Crystal record: Ag2PdGeO4 (I-4m2)

This crystal was modelled from Ag2PdSnO4 (I-4m2; itself made from LiNiO2 by substitution) by replacing Sn by Ge.

Method
PBEsol: plane-wave DFT (Quantum ESPRESSO), gave the structure
SevenNet-l3i5: machine-learned potential, relaxed for itself

Computing times, on virtual CPUs of a shared server
Method | k-points | One run
PBEsol (Quantum ESPRESSO) | 11×11×11 | 3.6 min on 8 CPUs
SevenNet-l3i5 | n/a | under 1 s on 1 CPU
One run is the wall time to compute the 8-atom cell from scratch, at fixed geometry with those k-points, plus any analysis of its bands, orbitals and charges, which differs between methods.

A machine-learned potential finds that this structure, once disturbed, distorts and gains at least 269 meV per atom. The density of states is a broadened average over interpolated bands, and can be 20% or more from the value at the Fermi level itself.

Structure
The crystal is tetragonal, I-4m2 (No. 119), with a = 4.538 Å, c = 9.331 Å. Its sites are O 4e (0, 0, 0.192), 4f (0, 1/2, 0.028); Pd 2c (0, 1/2, 1/4); Ag 2d (1/2, 0, 1/4), 2b (0, 0, 1/2); Ge 2a (0, 0, 0).

Stability
At 0 K, SevenNet-l3i5 finds it unstable, with imaginary vibration at the zone centre (down to 315i cm⁻¹).

Properties
Property | PBEsol | SevenNet-l3i5
Formation energy (eV/atom) | −0.429 | −0.440
Volume per atom (Å³) | 12.01 | 12.65
Density of states at E_F (states/eV per atom) | 0.35 | n/a

It has no band gap in PBEsol, and the states at the Fermi level are mainly Pd d and O p.